Computed properties of ZrVWC2 (R3m)

This crystal was built from HfVWC2 (R3m; itself made from Ta2VC2 by substitution) by replacing Hf by Zr.

The geometry is from PBEsol (VASP, 520 eV cutoff) under symmetry constraints. Values from the machine-learned potential PET-OMAD-S follow a separate relaxation.

Computing times, on virtual CPUs of a shared server
Method | k-points | One run
PBEsol (VASP) | 14×14×14 | 3.6 min on 1 CPU
PET-OMAD-S | n/a | under 1 s on 1 CPU
One run is the wall time to compute the 5-atom cell from scratch, at fixed geometry with those k-points, plus any analysis of its bands, orbitals and charges, which differs between methods.

The formation energy's elemental references include diamond-cubic C. The plasma energy is the unscreened one, from the bands' slopes on the Fermi surface, which was sampled on a fine grid of its own, and not on the k-mesh. It is not the plasmon's energy, which is shifted by transitions between bands. Among metals that have been measured, Drude fits to optical data mostly come within 10% of such values for simple and noble metals. They are up to about 40% lower for transition metals and their compounds, and lower still for strongly correlated ones. The mean over directions is a root mean square. Spin-orbit coupling can matter with W: in tests on metals with 5d elements, it lowered the plasma energy by 5% typically and 17% at most. The product ρλ of resistivity and mean free path follows from the Fermi surface alone, which was sampled on a fine grid of its own, and not on the k-mesh. It assumes one mean free path λ for all electrons, and gives neither ρ nor λ by itself. The smaller it is, the less resistivity a thin film's or wire's surfaces add. As a guide to real films it is rough: among metals that have been measured, fits to resistivity against thickness match it for some, and are larger for most, at times tenfold. The mean over directions is a harmonic one. Spin-orbit coupling can matter with W: in tests on W and Pt, it raised ρλ by 10 to 25%.

The crystal is trigonal (R3m). Its primitive cell in extended XYZ format, in Å:
5
Lattice="3.0942 0 0 -1.5471 -2.6796 0 0 1.7864 -7.2384" pbc="T T T"
C 0 -1.786 -1.223
C 1.547 0.893 -6.13
V 0 0 -0.03
Zr 0 0 -4.807
W 1.547 -0.893 -2.287

Property | PBEsol | PET-OMAD-S
Formation energy (eV/atom) | −0.427 | −0.438
Volume per atom (Å³) | 12.00 | 11.95
Drude plasma energy (mean over directions), in eV | 4.16 | n/a
Resistivity times mean free path, ρλ (mean over directions), in 10⁻¹⁶ Ω m² | 15.1 | n/a

It has no band gap in PBEsol, and the states at the Fermi level are mainly V d, W d and Zr d.

At 0 K, PET-OMAD-S finds no imaginary vibration in a supercell of 80 atoms.